Relaxed structures: Si3GeC2

A uniaxial stress strained Si3GeC2 along [100]. Positive strain is tensile. Indices refer to the conventional cell of the ordered crystal (Cmc21). The atoms and the rest of the lattice relaxed, so that the only stress is the imposed one.

Si3GeC2 (Cmc21), relaxed in HSE06 (VASP):
{"group": "Cmc2_1", "cell": {"a": 10.015, "b": 5.763, "c": 5.449}, "sites": [["C", "8b", 0.1754, 0.149, 0.882], ["Ge", "4a", 0, 0.3347, 0.3793], ["Si", "4a", 0, 0.2672, 0.9586], ["Si", "8b", 0.1916, 0.1524, 0.5266]]}

Si3GeC2 (Cmc21), relaxed in LDA (VASP):
{"group": "Cmc2_1", "cell": {"a": 9.992, "b": 5.748, "c": 5.434}, "sites": [["C", "8b", 0.1757, 0.1484, 0.8818], ["Ge", "4a", 0, 0.3354, 0.3797], ["Si", "4a", 0, 0.2649, 0.9573], ["Si", "8b", 0.1923, 0.1523, 0.5272]]}

Si3GeC2 (Cmc21), -0.5% uniaxial strain along [100], relaxed in HSE06 (VASP):
{"group": "Cmc2_1", "cell": {"a": 9.965, "b": 5.769, "c": 5.451}, "sites": [["C", "8b", 0.1755, 0.1486, 0.6181], ["Ge", "4a", 0, 0.3352, 0.1209], ["Si", "4a", 0, 0.2673, 0.5413], ["Si", "8b", 0.1916, 0.1523, 0.9733]]}

Si3GeC2 (Cmc21), -0.5% uniaxial strain along [100], relaxed in PBEsol (GPAW):
{"group": "Cmc2_1", "cell": {"a": 9.995, "b": 5.786, "c": 5.464}, "sites": [["C", "8b", 0.1758, 0.1477, 0.6183], ["Ge", "4a", 0, 0.3363, 0.1206], ["Si", "4a", 0, 0.2648, 0.5426], ["Si", "8b", 0.1923, 0.1524, 0.9726]]}

Si3GeC2 (Cmc21), -0.5% uniaxial strain along [100], relaxed in r2SCAN (VASP):
{"group": "Cmc2_1", "cell": {"a": 9.987, "b": 5.78, "c": 5.467}, "sites": [["C", "8b", 0.1754, 0.1495, 0.6182], ["Ge", "4a", 0, 0.3344, 0.1209], ["Si", "4a", 0, 0.2693, 0.54], ["Si", "8b", 0.191, 0.1521, 0.9739]]}

Si3GeC2 (Cmc21), +0.5% uniaxial strain along [100], relaxed in HSE06 (VASP):
{"group": "Cmc2_1", "cell": {"a": 10.065, "b": 5.756, "c": 5.446}, "sites": [["C", "8b", 0.1754, 0.1494, 0.8821], ["Ge", "4a", 0, 0.3342, 0.3796], ["Si", "4a", 0, 0.267, 0.9585], ["Si", "8b", 0.1915, 0.1526, 0.5264]]}

Si3GeC2 (Cmc21), +0.5% uniaxial strain along [100], relaxed in PBEsol (GPAW):
{"group": "Cmc2_1", "cell": {"a": 10.096, "b": 5.771, "c": 5.458}, "sites": [["C", "8b", 0.1757, 0.1485, 0.8819], ["Ge", "4a", 0, 0.3353, 0.3799], ["Si", "4a", 0, 0.2644, 0.9571], ["Si", "8b", 0.1922, 0.1527, 0.527]]}

Si3GeC2 (Cmc21), +0.5% uniaxial strain along [100], relaxed in r2SCAN (VASP):
{"group": "Cmc2_1", "cell": {"a": 10.087, "b": 5.767, "c": 5.462}, "sites": [["C", "8b", 0.1753, 0.1502, 0.8819], ["Ge", "4a", 0, 0.3335, 0.3796], ["Si", "4a", 0, 0.269, 0.9598], ["Si", "8b", 0.191, 0.1525, 0.5259]]}

Si3GeC2 (Cmc21), +1% uniaxial strain along [100], relaxed in HSE06 (VASP):
{"group": "Cmc2_1", "cell": {"a": 10.115, "b": 5.75, "c": 5.444}, "sites": [["C", "8b", 0.1753, 0.1498, 0.8822], ["Ge", "4a", 0, 0.3338, 0.3798], ["Si", "4a", 0, 0.2669, 0.9584], ["Si", "8b", 0.1915, 0.1527, 0.5263]]}

Si3GeC2 (Cmc21), +1% uniaxial strain along [100], relaxed in PBEsol (GPAW):
{"group": "Cmc2_1", "cell": {"a": 10.146, "b": 5.763, "c": 5.455}, "sites": [["C", "8b", 0.1756, 0.1489, 0.882], ["Ge", "4a", 0, 0.3348, 0.3802], ["Si", "4a", 0, 0.2642, 0.957], ["Si", "8b", 0.1922, 0.1529, 0.5269]]}

Si3GeC2 (Cmc21), +1% uniaxial strain along [100], relaxed in r2SCAN (VASP):
{"group": "Cmc2_1", "cell": {"a": 10.137, "b": 5.76, "c": 5.46}, "sites": [["C", "8b", 0.1752, 0.1505, 0.618], ["Ge", "4a", 0, 0.333, 0.1202], ["Si", "4a", 0, 0.2689, 0.5403], ["Si", "8b", 0.191, 0.1526, 0.9743]]}

Si3GeC2 (Cmc21), +1% uniaxial strain along [100], relaxed in LDA (VASP):
{"group": "Cmc2_1", "cell": {"a": 10.092, "b": 5.733, "c": 5.428}, "sites": [["C", "8b", 0.1756, 0.1491, 0.882], ["Ge", "4a", 0, 0.3344, 0.3802], ["Si", "4a", 0, 0.2645, 0.9571], ["Si", "8b", 0.1923, 0.1527, 0.5269]]}

Si3GeC2 (Cmc21), +1% uniaxial strain along [100], other dimensions held, relaxed in HSE06 (VASP):
{"group": "Cmc2_1", "cell": {"a": 10.115, "b": 5.763, "c": 5.449}, "sites": [["C", "8b", 0.1753, 0.1497, 0.8822], ["Ge", "4a", 0, 0.3339, 0.3797], ["Si", "4a", 0, 0.2671, 0.9584], ["Si", "8b", 0.1915, 0.1526, 0.5262]]}

Si3GeC2 (Cmc21), +1% uniaxial strain along [100], other dimensions held, relaxed in PBEsol (GPAW):
{"group": "Cmc2_1", "cell": {"a": 10.146, "b": 5.778, "c": 5.461}, "sites": [["C", "8b", 0.1756, 0.1488, 0.8821], ["Ge", "4a", 0, 0.3349, 0.3801], ["Si", "4a", 0, 0.2645, 0.9571], ["Si", "8b", 0.1922, 0.1528, 0.5268]]}

Si3GeC2 (Cmc21), +1% uniaxial strain along [100], other dimensions held, relaxed in r2SCAN (VASP):
{"group": "Cmc2_1", "cell": {"a": 10.137, "b": 5.773, "c": 5.464}, "sites": [["C", "8b", 0.1752, 0.1504, 0.882], ["Ge", "4a", 0, 0.3331, 0.3798], ["Si", "4a", 0, 0.2691, 0.9598], ["Si", "8b", 0.1909, 0.1525, 0.5257]]}
